Zr2P2O (C2/m)

This crystal was modelled from Zr2N2O (C2/m) by replacing N by P.

We optimised the atoms and lattice with plane-wave r2SCAN in our DFT code, keeping the symmetry. For comparison we relaxed it with PBEsol (our DFT code) and the machine-learned potential MACE-MPA-0.

Computing times, on virtual CPUs of a shared AMD EPYC server
Method | k-points | One run
r2SCAN (our DFT code) | 9×9×6 | 2 min on 1 CPU
r2SCAN (VASP) | 9×9×6 | not given
PBEsol (our DFT code) | 9×9×6 | 69 s on 1 CPU
MS0 (VASP) | 9×9×6 | not given
HISS (our DFT code) | 5×5×3 | 56 s on 2 CPUs
HSE06 (our DFT code) | 9×9×6 | 52 s on 12 CPUs
MACE-MPA-0 | n/a | under 1 s on 1 CPU
One run is the wall time to compute the 10-atom cell from scratch, at fixed geometry with those k-points, plus any analysis of its bands, orbitals and charges, which differs between methods.

The formation energy's elemental references include orthorhombic P. The density of states is a broadened average over interpolated bands, and can be 20% or more from the value at the Fermi level itself.

{"space_group": "C2/m (No. 12)", "abc_angstrom": [11.557, 5.236, 7.11], "angles": [90, 118.42, 90], "sites": [["P", "4i", 0.1832, 0, 0.1134], ["P", "4i", 0.53, 0, 0.2818], ["O", "4i", 0.1283, 0, 0.625], ["Zr", "4i", 0.0287, 0, 0.2967], ["Zr", "4i", 0.6836, 0, 0.1106]]}

Property | Method and value
Formation energy (eV/atom) | r2SCAN gives −1.858, PBEsol gives −1.694, MACE-MPA-0 gives −1.668
Volume per atom (Å³) | r2SCAN gives 18.92, PBEsol gives 18.10, MACE-MPA-0 gives 19.09
Bulk modulus (GPa) | PBEsol gives 92, MACE-MPA-0 gives 78
Density of states at E_F (states/eV per atom) | r2SCAN gives 0.15, PBEsol gives 0.18
Shear modulus (GPa) | PBEsol gives 55, MACE-MPA-0 gives 41
Debye temperature from elasticity (K) | PBEsol gives 429, MACE-MPA-0 gives 372
Highest phonon at Γ (cm⁻¹) | PBEsol gives 600, MACE-MPA-0 gives 561

It has no band gap in r2SCAN, and the states at the Fermi level are mainly P p and Zr d. It has none in HSE06 either.

At 0 K, PBEsol finds no imaginary vibration at the zone centre.